Relaxed structures from a DFT study of interstitial O in InSb (F-43m)

They can include metastable forms and reference structures, such as a clean host or a free molecule. Learned potentials proposed many of the starting structures, and made any amorphous part.

A periodic cell (In27OSb27, charge -2), relaxed in r2SCAN+rVV10:
55
Lattice="9.7811 0 -9.7811 0 9.7811 -9.7811 9.7811 9.7811 0" pbc="T T T"
Sb 14.671 14.669 -18.08
Sb 11.406 11.411 -17.936
Sb 17.921 17.924 -17.922
In 16.004 13.357 -15.996
In 13.364 16.005 -15.987
Sb 14.669 11.284 -14.67
Sb 11.263 14.678 -14.678
O 14.677 14.69 -14.671
Sb 18.085 14.675 -14.667
Sb 14.67 18.11 -14.674
Sb 11.399 8.171 -14.64
Sb 8.19 11.388 -14.633
In 15.986 16.005 -13.358
In 13.353 13.373 -13.349
In 6.533 13.035 -13.029
In 9.779 9.76 -12.88
Sb 7.997 8 -11.569
Sb 11.525 11.517 -11.529
Sb 11.391 4.931 -11.389
Sb 14.644 8.171 -11.396
Sb 4.929 11.387 -11.372
Sb 17.936 11.412 -11.409
Sb 8.186 14.636 -11.376
Sb 11.421 17.925 -11.421
Sb 14.677 14.678 -11.257
In 9.777 6.698 -9.786
In 6.682 9.758 -9.785
In 12.881 9.761 -9.783
In 9.779 12.865 -9.781
In 9.78 19.542 -9.781
In 6.546 3.242 -9.723
In 3.241 6.54 -9.717
Sb 8.172 4.931 -8.173
Sb 4.919 8.174 -8.165
Sb 14.631 11.383 -8.194
Sb 11.372 14.634 -8.19
Sb 11.557 8.005 -8.01
Sb 8.038 11.509 -8.034
In 9.784 9.753 -6.678
In 6.543 0.084 -6.542
In 9.727 3.244 -6.544
In 0.065 6.54 -6.539
In 6.51 6.509 -6.513
In 3.242 9.742 -6.537
In 13.028 13.032 -6.536
Sb 4.888 4.857 -4.893
Sb 8.161 8.169 -4.919
Sb 11.37 11.382 -4.932
In 3.273 6.51 -3.268
In 3.239 0.082 -3.238
In 0.061 3.243 -3.237
In 9.721 6.539 -3.24
In 6.539 9.742 -3.241
In 3.237 3.243 -0.054
In 6.54 6.536 -0.058

A periodic cell (In27OSb27), relaxed in r2SCAN+rVV10:
55
Lattice="9.7811 0 -9.7811 0 9.7811 -9.7811 9.7811 9.7811 0" pbc="T T T"
In 19.334 19.37 -19.472
Sb 11.18 11.108 -17.785
Sb 14.615 14.634 -17.81
Sb 17.761 17.757 -17.849
In 13.052 9.74 -16.204
In 16.321 13.016 -16.245
In 19.532 16.261 -16.239
In 16.249 19.528 -16.25
Sb 8.269 11.39 -14.813
Sb 11.391 8.117 -14.632
Sb 14.676 11.393 -14.62
Sb 17.924 14.634 -14.581
Sb 11.395 14.693 -14.627
Sb 14.616 17.964 -14.57
In 6.66 13 -13.18
In 9.798 3.226 -12.954
In 6.492 6.515 -13.007
In 13.046 6.526 -13.04
In 9.777 9.789 -13.029
In 16.307 9.767 -12.988
In 13.033 13.041 -13.025
In 9.771 16.32 -12.981
In 3.208 9.833 -12.917
Sb 5.012 11.469 -11.524
Sb 11.367 4.978 -11.411
Sb 14.655 8.133 -11.375
Sb 8.105 8.197 -11.41
Sb 11.403 11.414 -11.395
Sb 8.127 14.646 -11.409
Sb 14.636 14.676 -11.375
Sb 17.921 11.382 -11.338
Sb 11.359 17.952 -11.327
In 9.75 6.609 -9.771
In 6.496 9.845 -9.77
In 13.031 9.787 -9.757
In 16.27 13.031 -9.758
In 9.78 13.053 -9.764
In 6.418 16.185 -9.766
In 3.228 6.527 -9.737
O 2.459 11.526 -9.592
Sb 8.108 4.95 -8.187
Sb 4.866 8.198 -8.157
Sb 11.4 8.177 -8.114
Sb 8.158 11.419 -8.126
Sb 14.656 11.403 -8.113
Sb 11.395 14.664 -8.106
In 9.826 3.384 -6.612
In 3.269 3.274 -6.476
In 6.495 6.571 -6.527
In 9.773 9.798 -6.47
In 13.012 6.568 -6.45
Sb 4.926 4.902 -4.876
Sb 8.143 8.149 -4.859
Sb 11.411 11.422 -4.848
In 3.485 3.489 -0.247

A periodic cell (In27OSb27), relaxed in r2SCAN+rVV10:
55
Lattice="9.7811 0 -9.7811 0 9.7811 -9.7811 9.7811 9.7811 0" pbc="T T T"
Sb 14.809 14.489 -17.958
Sb 11.42 11.386 -17.936
Sb 17.933 17.911 -17.934
In 13.226 16.145 -16.373
In 6.538 9.759 -16.29
In 13.048 9.776 -16.283
Sb 11.412 8.134 -14.665
Sb 8.171 11.414 -14.688
Sb 17.947 14.624 -14.684
Sb 11.432 14.711 -14.735
Sb 14.68 17.884 -14.706
Sb 14.68 11.373 -14.627
In 13.026 13.071 -13.093
In 16.297 16.255 -13.067
In 13.043 19.507 -13.068
In 9.776 9.764 -13.047
In 6.537 13.022 -13.04
In 16.12 9.713 -12.841
Sb 11.43 4.787 -11.466
Sb 11.392 11.444 -11.453
Sb 8.173 14.694 -11.461
Sb 8.148 8.107 -11.447
Sb 4.907 11.355 -11.448
Sb 17.893 11.387 -11.402
Sb 14.669 14.648 -11.42
Sb 11.406 17.924 -11.413
Sb 14.503 8.103 -11.213
In 9.803 6.439 -9.904
In 6.562 3.303 -9.76
In 6.516 9.724 -9.799
In 19.552 9.777 -9.782
In 3.284 12.982 -9.802
In 9.785 13.077 -9.811
In 6.543 16.255 -9.774
In 13.051 16.296 -9.798
In 12.97 9.947 -9.671
Sb 11.611 7.864 -8.308
Sb 8.198 11.351 -8.225
Sb 11.417 14.675 -8.159
Sb 8.192 4.936 -8.144
Sb 4.881 8.136 -8.146
Sb 14.724 11.469 -8.098
O 10.399 8.15 -6.785
In 3.288 3.322 -6.501
In 9.805 3.264 -6.539
In 6.56 6.561 -6.512
In 6.607 12.902 -6.501
In 9.785 16.287 -6.517
In 9.538 9.949 -6.233
Sb 4.934 4.919 -4.872
Sb 11.47 11.427 -4.887
Sb 7.989 8.185 -4.719
In 3.256 6.5 -3.25
In 9.806 6.559 -3.324
In 9.773 12.975 -3.271

A periodic cell (In27OSb27), relaxed in r2SCAN+rVV10:
55
Lattice="9.7811 0 -9.7811 0 9.7811 -9.7811 9.7811 9.7811 0" pbc="T T T"
In 16.314 16.319 -19.534
Sb 11.44 11.462 -17.964
Sb 14.681 14.689 -17.913
Sb 17.94 17.963 -17.918
In 16.301 13.067 -16.265
In 9.733 6.559 -16.238
In 6.561 9.762 -16.222
In 13.081 16.317 -16.249
Sb 8.165 11.585 -14.81
Sb 11.481 8.167 -14.726
Sb 14.653 11.418 -14.666
Sb 11.404 14.682 -14.674
Sb 17.906 14.685 -14.611
Sb 14.697 17.923 -14.6
In 9.96 10.045 -13.331
In 9.78 3.264 -13.019
In 3.26 9.784 -13.019
In 16.297 9.797 -13.036
In 12.927 12.95 -13.045
In 16.102 16.099 -12.977
O 8.361 8.82 -12.852
Sb 4.936 11.432 -11.454
Sb 11.459 4.898 -11.44
Sb 14.687 8.166 -11.394
Sb 17.925 11.422 -11.396
Sb 8.158 14.704 -11.398
Sb 11.407 17.941 -11.394
Sb 11.364 11.373 -11.325
Sb 14.495 14.516 -11.346
Sb 7.839 7.873 -11.234
In 9.797 0.029 -9.769
In 9.886 6.559 -9.806
In 3.321 13.059 -9.81
In 6.507 3.246 -9.748
In 6.487 9.826 -9.736
In 13.083 9.792 -9.739
In 9.756 13.072 -9.741
In 12.986 16.282 -9.742
Sb 8.132 4.99 -8.241
Sb 4.87 8.153 -8.165
Sb 11.45 8.165 -8.107
Sb 8.138 11.432 -8.115
Sb 14.7 11.4 -8.079
Sb 11.362 14.688 -8.083
In 9.788 3.394 -6.654
In 3.284 9.806 -6.567
In 3.254 3.265 -6.508
In 6.519 6.547 -6.525
In 9.783 9.791 -6.51
Sb 4.897 4.908 -4.903
Sb 8.146 8.167 -4.886
Sb 11.411 11.418 -4.871
In 6.558 3.31 -3.284
In 9.786 6.539 -3.26
In 3.295 6.552 -3.268

A periodic cell (In64OSb64), relaxed in r2SCAN+rVV10:
129
Lattice="-13.0415 0 13.0415 0 13.0415 13.0415 -13.0415 13.0415 0" pbc="T T T"
In -9.762 12.962 3.348
Sb -8.128 8.147 4.848
Sb -14.59 14.656 4.776
Sb -4.866 4.879 4.851
Sb -11.424 11.334 4.915
In -3.173 3.237 6.407
In -6.5 6.514 6.476
In -9.76 9.734 6.511
In -13.035 13.032 6.488
In -6.508 13.022 6.532
Sb -17.83 14.634 8.019
Sb -8.12 4.89 8.111
Sb -11.413 8.132 8.118
Sb -4.881 8.135 8.125
Sb -14.665 11.403 8.116
Sb -8.15 11.383 8.138
Sb -11.405 14.656 8.123
Sb -14.664 17.909 8.114
In -6.372 3.255 9.614
In -9.767 6.53 9.726
In -3.246 6.503 9.749
In -13.027 9.781 9.743
In -9.795 0.053 9.84
In -13.02 3.232 9.812
In -6.516 9.753 9.762
In -16.288 13.028 9.753
In -9.775 13.028 9.758
In -3.255 13.031 9.791
In -13.03 16.29 9.752
In -6.525 16.298 9.776
In -9.786 19.566 9.78
Sb -21.029 14.722 11.252
Sb -11.429 4.966 11.364
Sb -8.145 8.124 11.395
Sb -14.681 8.182 11.378
Sb -17.94 11.432 11.394
Sb -11.407 11.403 11.389
Sb -4.899 11.385 11.396
Sb -14.661 14.661 11.383
Sb -8.153 14.657 11.396
Sb -17.918 17.919 11.375
Sb -11.412 17.918 11.395
Sb -14.662 21.172 11.381
In -9.551 3.442 12.761
In -13.049 6.578 13.017
In -3.354 9.655 13.001
In -16.307 9.806 13.017
In -9.771 9.773 13.011
In -13.035 13.037 13.022
In -6.526 13.022 13.025
In -19.566 13.086 13.011
In -16.29 16.293 13.011
In -9.781 16.291 13.026
In -3.272 16.293 13.026
In -19.605 19.484 13.024
In -13.048 19.543 13.027
In -9.802 22.827 13.043
In -13.253 25.888 13.09
O -23.621 14.781 13.274
Sb -14.691 4.934 14.618
Sb -17.936 8.172 14.644
Sb -21.2 11.444 14.635
Sb -11.409 8.174 14.662
Sb -14.669 11.418 14.659
Sb -8.154 11.397 14.658
Sb -17.912 14.67 14.658
Sb -11.409 14.663 14.659
Sb -4.893 14.653 14.653
Sb -21.213 17.91 14.724
Sb -14.672 17.913 14.66
Sb -8.152 17.921 14.658
Sb -17.991 21.101 14.664
Sb -11.418 21.17 14.66
Sb -14.831 24.272 14.714
Sb -24.697 14.341 14.837
In -13.008 3.361 16.222
In -16.309 6.549 16.278
In -9.789 6.558 16.31
In -19.568 9.812 16.262
In -13.04 9.798 16.297
In -6.523 9.76 16.279
In -16.293 13.043 16.301
In -9.782 13.032 16.29
In -3.286 13.019 16.3
In -19.543 16.269 16.308
In -13.038 16.29 16.295
In -6.515 16.29 16.281
In -16.315 19.524 16.298
In -9.782 19.549 16.293
In -13.06 22.763 16.312
Sb -14.666 8.156 17.917
Sb -17.928 11.408 17.92
Sb -11.409 11.415 17.934
Sb -21.179 14.653 17.946
Sb -14.668 14.671 17.936
Sb -8.144 14.659 17.914
Sb -17.939 17.911 17.948
Sb -11.408 17.918 17.926
Sb -24.44 17.953 17.932
Sb -14.691 21.141 17.944
Sb -21.191 21.206 17.943
Sb -17.952 24.429 17.928
In -9.765 16.293 19.549
In -13.043 6.532 19.56
In -16.296 9.781 19.552
In -9.779 9.795 19.576
In -13.041 13.043 19.57
In -6.545 13.012 19.558
In -22.817 16.299 19.55
In -16.301 16.289 19.579
In -13.055 19.516 19.571
In -19.568 19.559 19.564
In -16.31 22.804 19.551
Sb -14.67 11.406 21.193
Sb -17.931 14.656 21.206
Sb -11.403 14.675 21.189
Sb -21.199 17.931 21.191
Sb -14.672 17.899 21.225
Sb -24.455 21.197 21.192
Sb -17.943 21.193 21.195
Sb -21.228 24.477 21.226
In -16.307 19.561 22.818
In -26.063 22.841 22.833
In -19.574 22.834 22.817
Sb -17.942 17.934 24.447
Sb -14.666 14.645 24.478
Sb -21.204 21.203 24.451
Sb -24.475 24.484 24.489
In -19.573 19.569 26.076

A periodic cell (In64OSb64), relaxed in r2SCAN+rVV10:
129
Lattice="-13.0415 0 13.0415 0 13.0415 13.0415 -13.0415 13.0415 0" pbc="T T T"
In -6.505 3.307 3.295
In -6.529 9.743 3.252
In -9.769 13.001 3.257
In -13.023 16.247 3.25
Sb -4.868 4.944 4.91
Sb -8.167 8.152 4.901
Sb -11.412 11.394 4.897
Sb -14.669 14.658 4.9
O -2.632 8.16 6.231
In -6.51 0.017 6.523
In -9.773 3.288 6.538
In -3.244 3.282 6.509
In -6.504 6.57 6.54
In -9.797 9.768 6.547
In -13.038 13.026 6.529
In -6.497 12.97 6.526
In -9.706 16.19 6.561
In -3.499 9.932 6.805
Sb -17.922 14.698 8.143
Sb -14.662 17.98 8.113
Sb -8.139 4.915 8.154
Sb -11.429 8.14 8.175
Sb -14.675 11.403 8.16
Sb -8.17 11.395 8.184
Sb -11.429 14.657 8.183
Sb -5.066 8.194 8.326
In -3.255 6.575 9.732
In -13.062 3.257 9.81
In -6.511 3.282 9.781
In -9.799 6.499 9.797
In -19.56 9.783 9.78
In -13.06 9.771 9.806
In -22.817 13.043 9.782
In -9.803 13.022 9.811
In -3.273 13.018 9.806
In -16.303 13.056 9.772
In -13.072 16.337 9.758
In -6.523 16.267 9.791
In -9.783 19.55 9.77
In -13.05 22.79 9.762
In -6.691 9.768 9.957
Sb -11.423 4.88 11.44
Sb -14.683 8.134 11.434
Sb -17.928 11.421 11.403
Sb -11.429 11.39 11.449
Sb -4.925 11.402 11.441
Sb -21.182 14.679 11.404
Sb -14.683 14.697 11.4
Sb -8.165 14.658 11.434
Sb -11.419 17.933 11.405
Sb -17.908 17.96 11.385
Sb -14.682 21.2 11.417
Sb -8.281 8.113 11.555
In -16.315 9.781 13.04
In -19.561 13.042 13.035
In -13.051 13.073 13.028
In -3.285 16.231 13.022
In -22.82 16.283 13.049
In -16.314 16.323 13.031
In -9.793 16.309 13.047
In -6.531 19.546 13.021
In -13.043 19.568 13.034
In -13.033 26.038 13.027
In -13.055 6.507 13.07
In -6.546 13.028 13.08
In -19.552 19.534 13.051
In -16.323 22.814 13.057
In -9.902 9.751 13.176
Sb -14.664 4.785 14.616
Sb -17.939 8.134 14.649
Sb -21.177 11.388 14.654
Sb -8.184 11.396 14.706
Sb -14.698 11.45 14.654
Sb -24.438 14.621 14.657
Sb -17.948 14.694 14.662
Sb -11.422 14.682 14.682
Sb -4.919 14.667 14.708
Sb -21.191 17.915 14.68
Sb -14.676 17.942 14.667
Sb -8.153 17.935 14.675
Sb -17.949 21.184 14.691
Sb -11.412 21.194 14.667
Sb -14.676 24.44 14.675
Sb -11.527 8.139 14.812
In -16.298 6.432 16.18
In -16.309 13.083 16.29
In -9.767 13.082 16.319
In -19.576 16.286 16.326
In -13.047 16.323 16.303
In -22.817 19.539 16.316
In -16.306 19.556 16.31
In -9.787 19.565 16.3
In -19.576 22.814 16.326
In -13.045 22.811 16.305
In -16.302 26.075 16.307
In -13.107 9.923 16.397
Sb -14.461 7.838 17.774
Sb -17.917 11.39 17.89
Sb -21.154 14.592 17.94
Sb -14.677 14.692 17.934
Sb -24.324 17.771 17.91
Sb -17.934 17.921 17.941
Sb -11.412 17.94 17.938
Sb -14.676 21.186 17.938
Sb -17.934 24.45 17.94
Sb -11.383 11.468 17.984
Sb -8.14 14.707 17.951
Sb -21.199 21.177 17.951
In -25.897 19.406 19.527
In -13.033 13.104 19.58
In -16.316 16.291 19.582
In -19.561 19.546 19.573
In -13.05 19.556 19.572
In -22.81 22.822 19.579
In -16.305 22.816 19.568
Sb -14.64 11.454 21.218
Sb -17.937 14.637 21.196
Sb -11.4 14.707 21.22
Sb -21.183 17.906 21.202
Sb -14.679 17.924 21.203
Sb -24.445 21.176 21.173
Sb -17.934 21.187 21.198
Sb -21.179 24.467 21.192
In -16.31 19.551 22.831
Sb -21.192 21.18 24.434
Sb -24.445 24.426 24.422
Sb -14.676 14.63 24.457
Sb -17.932 17.904 24.454
In -22.82 22.81 26.068

A periodic cell (In64OSb64), relaxed in r2SCAN+rVV10:
129
Lattice="-13.0415 0 13.0415 0 13.0415 13.0415 -13.0415 13.0415 0" pbc="T T T"
In -6.572 9.806 3.31
Sb -4.887 4.926 4.826
Sb -8.192 8.134 4.891
Sb -11.39 11.414 4.853
Sb -14.664 14.686 4.86
In -3.258 3.308 6.449
In -6.518 6.518 6.489
In -16.302 9.79 6.511
In -9.791 9.78 6.503
In -3.261 9.78 6.526
In -13.019 13.053 6.472
In -6.533 13.051 6.538
In -13.015 19.553 6.536
Sb -17.965 14.753 8.045
Sb -8.155 4.899 8.117
Sb -11.403 8.139 8.102
Sb -4.899 8.144 8.138
Sb -14.655 11.44 8.105
Sb -8.168 11.402 8.144
Sb -11.41 14.672 8.135
Sb -14.676 17.926 8.137
In -16.297 13.163 9.627
In -13.006 9.789 9.7
In -6.53 3.28 9.754
In -16.338 6.547 9.825
In -9.777 6.53 9.751
In -3.259 6.522 9.768
In -19.52 9.759 9.84
In -6.524 9.78 9.77
In -22.811 13.031 9.779
In -9.799 13.031 9.771
In -3.265 13.041 9.786
In -13.042 16.297 9.766
In -6.526 16.299 9.8
In -9.764 19.564 9.806
In -13.034 22.818 9.786
Sb -14.584 8.154 11.339
Sb -17.907 11.573 11.264
Sb -11.39 4.892 11.385
Sb -8.152 8.149 11.398
Sb -11.436 11.401 11.397
Sb -4.896 11.407 11.409
Sb -21.187 14.686 11.393
Sb -14.68 14.666 11.384
Sb -8.169 14.653 11.403
Sb -17.935 17.935 11.394
Sb -11.422 17.925 11.402
Sb -14.673 21.189 11.408
In -16.131 10.011 12.742
In -9.773 3.265 13.025
In -12.999 6.532 13.015
In -6.52 6.522 13.032
In -9.783 9.784 13.022
In -3.262 9.778 13.037
In -26.076 13.037 13.038
In -13.12 12.976 13.032
In -6.531 13.035 13.038
In -19.53 13.069 13.007
In -9.9 16.185 13.012
In -16.3 16.305 13.019
In -3.264 16.293 13.044
In -13.048 19.552 13.039
In -9.776 22.805 13.047
In -6.73 19.337 13.084
O -17.728 8.796 13.214
Sb -14.627 4.885 14.63
Sb -21.158 11.416 14.629
Sb -11.392 8.154 14.671
Sb -14.71 11.376 14.727
Sb -8.161 11.407 14.667
Sb -11.502 14.594 14.663
Sb -24.43 14.666 14.654
Sb -17.926 14.69 14.666
Sb -4.901 14.667 14.669
Sb -8.331 17.754 14.719
Sb -21.188 17.932 14.665
Sb -14.679 17.925 14.668
Sb -17.933 21.191 14.668
Sb -11.418 21.181 14.671
Sb -14.672 24.452 14.667
Sb -18.252 7.862 14.836
In -16.214 6.526 16.271
In -13.008 9.768 16.322
In -6.525 9.779 16.295
In -22.788 13.034 16.269
In -9.805 13.036 16.287
In -3.262 13.041 16.293
In -16.331 13.06 16.324
In -26.053 16.3 16.281
In -19.56 16.309 16.304
In -13.065 16.276 16.296
In -6.535 16.274 16.317
In -9.83 19.531 16.32
In -22.807 19.562 16.303
In -16.305 19.559 16.299
In -13.044 22.818 16.296
Sb -8.173 14.647 17.936
Sb -21.188 14.671 17.926
Sb -24.44 17.932 17.928
Sb -17.931 17.934 17.938
Sb -11.459 17.909 17.948
Sb -21.188 21.195 17.939
Sb -14.676 21.192 17.93
Sb -17.938 24.455 17.923
Sb -14.646 8.151 17.954
Sb -17.945 11.418 17.954
Sb -11.398 11.411 17.953
Sb -14.685 14.669 17.954
In -13.042 13.039 19.572
In -6.545 13.017 19.561
In -22.809 16.304 19.561
In -16.31 16.308 19.584
In -9.796 16.292 19.558
In -13.08 19.545 19.576
In -19.56 19.562 19.573
In -22.807 22.822 19.586
Sb -14.672 11.408 21.201
Sb -17.94 14.675 21.207
Sb -11.411 14.666 21.203
Sb -21.188 17.932 21.204
Sb -14.709 17.942 21.231
Sb -24.437 21.186 21.209
Sb -17.928 21.202 21.194
Sb -21.17 24.422 21.23
In -13.048 16.305 22.82
Sb -14.67 14.67 24.454
Sb -17.957 17.931 24.487
Sb -21.169 21.164 24.493
Sb -24.441 24.445 24.458

A periodic cell (In27OSb27), relaxed in r2SCAN+rVV10:
55
Lattice="9.7811 0 -9.7811 0 9.7811 -9.7811 9.7811 9.7811 0" pbc="T T T"
In 9.787 9.8 -19.521
Sb 11.429 11.44 -17.93
Sb 14.707 14.659 -17.914
Sb 17.948 17.921 -17.918
In 13.036 9.798 -16.294
In 9.786 13.047 -16.294
Sb 11.411 8.145 -14.683
Sb 8.164 11.394 -14.677
Sb 14.528 11.542 -14.678
Sb 17.925 14.656 -14.655
Sb 11.336 14.769 -14.684
Sb 14.679 17.922 -14.679
In 6.524 6.526 -13.03
In 9.809 9.789 -13.035
In 6.538 13.023 -13.043
In 12.944 13.17 -13.049
In 16.181 10.136 -12.936
In 9.768 16.307 -12.9
Sb 14.813 8.117 -11.539
Sb 11.43 4.871 -11.433
Sb 8.175 8.143 -11.418
Sb 4.893 11.392 -11.42
Sb 11.437 11.424 -11.419
Sb 8.159 14.601 -11.355
Sb 14.658 14.689 -11.399
Sb 11.428 17.961 -11.369
Sb 17.962 11.513 -11.307
In 13.21 9.793 -9.942
In 3.247 6.512 -9.75
In 9.816 6.514 -9.794
In 6.532 9.768 -9.796
In 3.295 13.055 -9.784
In 6.551 16.292 -9.766
In 6.534 3.341 -9.729
In 9.799 12.978 -9.723
Sb 11.586 8.153 -8.337
Sb 14.694 11.412 -8.17
Sb 8.168 4.934 -8.119
Sb 4.879 8.166 -8.149
Sb 8.151 11.346 -8.114
Sb 11.411 14.642 -8.126
In 9.907 9.671 -6.692
In 6.428 6.478 -6.526
In 13.048 6.537 -6.549
In 16.304 9.778 -6.528
In 6.533 13.008 -6.493
In 13.004 12.958 -6.516
In 9.773 16.277 -6.502
Sb 8.394 7.935 -5.133
Sb 4.852 4.816 -4.892
Sb 11.355 11.328 -4.915
O 7.721 9.685 -4.606
In 3.265 6.516 -3.284
In 13.043 9.778 -3.279
In 9.79 13.025 -3.272

A periodic cell (In64OSb64), relaxed in r2SCAN+rVV10:
129
Lattice="-13.0415 0 13.0415 0 13.0415 13.0415 -13.0415 13.0415 0" pbc="T T T"
In -3.267 0.032 3.266
In -6.52 3.304 3.26
In -9.802 6.546 3.286
In -13.053 9.812 3.271
Sb -4.878 4.911 4.871
Sb -8.171 8.189 4.902
Sb -11.421 11.441 4.895
Sb -14.672 14.706 4.884
In -6.524 0.011 6.521
In -3.266 3.279 6.52
In -6.585 6.48 6.475
In -16.302 9.791 6.521
In -9.809 9.81 6.539
In -13.052 13.074 6.519
In -6.52 13.006 6.558
Sb -4.593 7.943 7.835
Sb -8.175 4.864 8.139
Sb -11.428 8.159 8.147
Sb -14.674 11.432 8.143
Sb -17.929 14.682 8.148
Sb -11.455 14.757 8.127
Sb -14.682 17.973 8.137
Sb -8.298 11.541 8.167
O -5.35 9.624 8.475
In -6.519 3.265 9.777
In -16.306 6.525 9.778
In -9.791 6.52 9.752
In -19.562 9.787 9.777
In -13.039 9.81 9.776
In -3.302 13.01 9.772
In -16.303 13.053 9.784
In -9.881 13.163 9.8
In -6.537 16.317 9.784
In -13.065 16.363 9.772
In -6.7 10.092 9.943
In -16.282 19.548 9.854
Sb -11.401 4.887 11.396
Sb -8.097 8.117 11.356
Sb -14.665 8.164 11.393
Sb -17.931 11.416 11.408
Sb -11.413 11.434 11.415
Sb -21.188 14.673 11.407
Sb -14.661 14.691 11.394
Sb -8.17 14.711 11.431
Sb -17.935 17.913 11.44
Sb -11.431 17.969 11.421
Sb -14.674 21.229 11.434
Sb -4.899 11.514 11.534
In -13.044 0.011 13.036
In -9.775 3.261 13.036
In -19.564 6.527 13.041
In -13.029 6.532 13.013
In -16.29 9.787 13.03
In -9.708 9.789 12.959
In -19.567 13.036 13.041
In -13.049 13.059 13.042
In -9.786 22.818 13.045
In -3.272 9.805 13.071
In -6.535 13.142 13.119
In -16.295 16.276 13.057
In -9.795 16.344 13.052
In -19.544 19.564 13.065
In -13.061 19.582 13.067
Sb -14.656 4.89 14.632
Sb -11.331 8.16 14.579
Sb -17.927 8.161 14.659
Sb -21.197 11.41 14.673
Sb -14.679 11.431 14.664
Sb -8.159 11.431 14.663
Sb -24.448 14.675 14.668
Sb -17.931 14.652 14.679
Sb -11.417 14.691 14.67
Sb -4.869 14.742 14.694
Sb -21.189 17.931 14.672
Sb -14.684 17.93 14.683
Sb -8.167 17.971 14.687
Sb -17.929 21.204 14.694
Sb -11.427 21.212 14.689
Sb -14.677 24.484 14.683
In -12.924 9.82 16.174
In -13.033 3.277 16.286
In -16.282 6.521 16.26
In -9.773 6.538 16.289
In -19.557 9.781 16.297
In -6.523 9.814 16.297
In -16.33 13.015 16.33
In -22.817 13.052 16.304
In -9.785 13.058 16.297
In -19.557 16.298 16.296
In -13.055 16.294 16.313
In -16.305 19.561 16.319
Sb -14.505 8.126 17.753
Sb -11.409 11.429 17.927
Sb -21.159 14.652 17.933
Sb -14.685 14.657 17.939
Sb -8.135 14.683 17.913
Sb -24.427 17.933 17.915
Sb -17.936 17.929 17.939
Sb -11.421 17.929 17.94
Sb -21.183 21.206 17.921
Sb -14.671 21.203 17.935
Sb -17.927 24.473 17.934
Sb -17.933 11.37 17.966
In -16.112 9.737 19.371
In -13.017 6.525 19.538
In -9.776 9.79 19.546
In -22.79 16.303 19.535
In -9.797 16.269 19.547
In -13.072 13.016 19.578
In -16.311 16.29 19.57
In -19.565 19.57 19.56
In -13.055 19.559 19.565
Sb -14.709 11.373 21.185
Sb -11.419 14.649 21.184
Sb -17.95 14.675 21.203
Sb -21.201 17.949 21.19
Sb -14.68 17.928 21.195
Sb -24.451 21.206 21.18
Sb -17.932 21.199 21.189
Sb -21.193 24.457 21.189
In -13.041 9.787 22.814
In -13.032 16.298 22.81
In -22.833 19.577 22.821
In -22.824 26.078 22.826
Sb -14.669 14.648 24.411
Sb -21.192 21.198 24.45
Sb -17.935 17.938 24.451
Sb -24.455 24.452 24.458
In -16.276 16.297 26.039

A periodic cell (In27OSb27), relaxed in DD-RSH-CAM:
55
Lattice="9.7811 0 -9.7811 0 9.7811 -9.7811 9.7811 9.7811 0" pbc="T T T"
In 19.348 19.39 -19.485
Sb 17.774 17.77 -17.862
Sb 11.178 11.121 -17.771
Sb 14.611 14.628 -17.833
In 16.259 19.535 -16.261
In 13.029 9.723 -16.191
In 16.299 13.012 -16.248
In 13.025 16.343 -16.242
In 19.528 16.258 -16.248
Sb 8.27 11.394 -14.808
Sb 11.384 8.095 -14.618
Sb 14.659 11.389 -14.619
Sb 17.908 14.637 -14.599
Sb 11.408 14.703 -14.619
Sb 14.63 17.962 -14.589
In 6.661 13.015 -13.183
In 9.773 3.23 -12.974
In 6.499 6.524 -13.006
In 9.778 9.787 -13.032
In 16.292 9.763 -12.992
In 13.031 13.039 -13.012
In 9.777 16.328 -12.984
In 3.225 9.826 -12.942
Sb 5.028 11.459 -11.536
Sb 11.364 4.952 -11.413
Sb 14.652 8.13 -11.371
Sb 8.117 8.193 -11.404
Sb 11.397 11.411 -11.39
Sb 8.131 14.656 -11.414
Sb 14.643 14.684 -11.375
Sb 17.908 11.385 -11.35
Sb 11.371 17.962 -11.334
In 9.763 6.594 -9.775
In 6.5 9.837 -9.772
In 13.031 9.786 -9.755
In 16.275 13.04 -9.756
In 9.768 13.051 -9.765
In 6.422 16.186 -9.764
In 3.233 6.533 -9.737
O 2.486 11.555 -9.483
Sb 8.113 4.955 -8.181
Sb 4.863 8.204 -8.15
Sb 11.402 8.173 -8.112
Sb 8.15 11.42 -8.121
Sb 14.658 11.409 -8.115
Sb 11.393 14.667 -8.116
In 9.828 3.396 -6.594
In 3.259 3.271 -6.485
In 6.495 6.575 -6.524
In 9.772 9.798 -6.474
Sb 4.918 4.9 -4.885
Sb 8.142 8.154 -4.857
Sb 11.408 11.424 -4.85
In 3.267 6.508 -3.247
In 3.464 3.438 -0.241
